Relaxed structures: Al2AsN

Biaxial strain was applied to Al2AsN in the (010) plane. Positive strain is tensile. Indices refer to the conventional cell of the ordered crystal (Cm). The atoms and the rest of the lattice relaxed, so that the only stress is the imposed one.

Al2AsN (Cm), -1% biaxial strain in the (010) plane, relaxed in r2SCAN (VASP):
{"group": "Cm", "cell": {"a": 12.762, "b": 3.583, "c": 6.057, "beta": 117.07}, "sites": [["Al", "2a", 0.0024, 0, 0.6929], ["Al", "2a", 0.0042, 0.5, 0.1272], ["Al", "2a", 0.2173, 0.5, 0.0053], ["Al", "2a", 0.2767, 0, 0.6707], ["As", "2a", 0.2062, 0.5, 0.3939], ["As", "2a", 0.4253, 0.5, 0.2414], ["N", "2a", 0.1741, 0, 0.8453], ["N", "2a", 0.4539, 0, 0.7834]]}

Al2AsN (Cm), -1% biaxial strain in the (010) plane, relaxed in PBEsol (Quantum ESPRESSO):
{"group": "Cm", "cell": {"a": 12.756, "b": 3.594, "c": 6.041, "beta": 117.24}, "sites": [["Al", "2a", 0.0075, 0.5, 0.1295], ["Al", "2a", 0.2123, 0.5, 0.998], ["Al", "2a", 0.2794, 0, 0.6827], ["Al", "2a", 0.4997, 0.5, 0.6888], ["As", "2a", 0.2107, 0.5, 0.4013], ["As", "2a", 0.4229, 0.5, 0.2328], ["N", "2a", 0.1715, 0, 0.8444], ["N", "2a", 0.4562, 0, 0.7824]]}

Al2AsN (Cm), -0.5% biaxial strain in the (010) plane, relaxed in r2SCAN (VASP):
{"group": "Cm", "cell": {"a": 12.827, "b": 3.571, "c": 6.087, "beta": 117.07}, "sites": [["Al", "2a", 0.0029, 0, 0.6937], ["Al", "2a", 0.0038, 0.5, 0.1267], ["Al", "2a", 0.2184, 0.5, 0.0069], ["Al", "2a", 0.2763, 0, 0.669], ["As", "2a", 0.2054, 0.5, 0.3916], ["As", "2a", 0.4255, 0.5, 0.2433], ["N", "2a", 0.1743, 0, 0.845], ["N", "2a", 0.4534, 0, 0.7839]]}

Al2AsN (Cm), -0.5% biaxial strain in the (010) plane, relaxed in PBEsol (Quantum ESPRESSO):
{"group": "Cm", "cell": {"a": 12.82, "b": 3.58, "c": 6.071, "beta": 117.24}, "sites": [["Al", "2a", 0.0003, 0, 0.6901], ["Al", "2a", 0.0069, 0.5, 0.1287], ["Al", "2a", 0.2138, 0.5, 0], ["Al", "2a", 0.2788, 0, 0.6805], ["As", "2a", 0.2096, 0.5, 0.3986], ["As", "2a", 0.4233, 0.5, 0.2354], ["N", "2a", 0.1719, 0, 0.8439], ["N", "2a", 0.4554, 0, 0.7828]]}

Al2AsN (Cm), +0.5% biaxial strain in the (010) plane, relaxed in r2SCAN (VASP):
{"group": "Cm", "cell": {"a": 12.956, "b": 3.548, "c": 6.148, "beta": 117.07}, "sites": [["Al", "2a", 0.0029, 0.5, 0.1257], ["Al", "2a", 0.0038, 0, 0.6953], ["Al", "2a", 0.2205, 0.5, 0.0097], ["Al", "2a", 0.2755, 0, 0.6659], ["As", "2a", 0.2038, 0.5, 0.3872], ["As", "2a", 0.4259, 0.5, 0.2468], ["N", "2a", 0.1749, 0, 0.8444], ["N", "2a", 0.4526, 0, 0.7849]]}

Al2AsN (Cm), +0.5% biaxial strain in the (010) plane, relaxed in PBEsol (Quantum ESPRESSO):
{"group": "Cm", "cell": {"a": 12.949, "b": 3.553, "c": 6.132, "beta": 117.24}, "sites": [["Al", "2a", 0.0015, 0, 0.6925], ["Al", "2a", 0.0057, 0.5, 0.1273], ["Al", "2a", 0.2166, 0.5, 0.0034], ["Al", "2a", 0.2779, 0, 0.6765], ["As", "2a", 0.2075, 0.5, 0.3931], ["As", "2a", 0.424, 0.5, 0.2404], ["N", "2a", 0.1725, 0, 0.843], ["N", "2a", 0.4541, 0, 0.7838]]}

Al2AsN (Cm), +1% biaxial strain in the (010) plane, relaxed in r2SCAN (VASP):
{"group": "Cm", "cell": {"a": 13.02, "b": 3.537, "c": 6.179, "beta": 117.07}, "sites": [["Al", "2a", 0.0026, 0.5, 0.1253], ["Al", "2a", 0.0042, 0, 0.6961], ["Al", "2a", 0.2215, 0.5, 0.0109], ["Al", "2a", 0.2752, 0, 0.6645], ["As", "2a", 0.2031, 0.5, 0.3852], ["As", "2a", 0.4261, 0.5, 0.2485], ["N", "2a", 0.1752, 0, 0.8441], ["N", "2a", 0.4523, 0, 0.7855]]}

Al2AsN (Cm), +1% biaxial strain in the (010) plane, relaxed in PBEsol (Quantum ESPRESSO):
{"group": "Cm", "cell": {"a": 13.014, "b": 3.538, "c": 6.163, "beta": 117.24}, "sites": [["Al", "2a", 0.0021, 0, 0.6939], ["Al", "2a", 0.0052, 0.5, 0.1267], ["Al", "2a", 0.2179, 0.5, 0.0048], ["Al", "2a", 0.2775, 0, 0.6746], ["As", "2a", 0.2065, 0.5, 0.3902], ["As", "2a", 0.4243, 0.5, 0.2431], ["N", "2a", 0.1729, 0, 0.8424], ["N", "2a", 0.4535, 0, 0.7843]]}

Al2AsN (Cm), +1% biaxial strain in the (010) plane, other dimensions held, relaxed in r2SCAN (VASP):
{"group": "Cm", "cell": {"a": 13.02, "b": 3.559, "c": 6.179, "beta": 117.07}, "sites": [["Al", "2a", 0.0023, 0.5, 0.1252], ["Al", "2a", 0.0043, 0, 0.6963], ["Al", "2a", 0.2214, 0.5, 0.0108], ["Al", "2a", 0.275, 0, 0.6639], ["As", "2a", 0.2031, 0.5, 0.3859], ["As", "2a", 0.4263, 0.5, 0.2479], ["N", "2a", 0.1753, 0, 0.8446], ["N", "2a", 0.4523, 0, 0.7854]]}

Al2AsN (Cm), +1% biaxial strain in the (010) plane, other dimensions held, relaxed in PBEsol (Quantum ESPRESSO):
{"group": "Cm", "cell": {"a": 13.014, "b": 3.567, "c": 6.163, "beta": 117.24}, "sites": [["Al", "2a", 0.2227, 0.5, 0.3262], ["Al", "2a", 0.2823, 0, 0.9954], ["Al", "2a", 0.4951, 0, 0.8734], ["Al", "2a", 0.4978, 0.5, 0.306], ["As", "2a", 0.0754, 0, 0.7579], ["As", "2a", 0.2934, 0, 0.6086], ["N", "2a", 0.0464, 0.5, 0.2158], ["N", "2a", 0.327, 0.5, 0.1567]]}
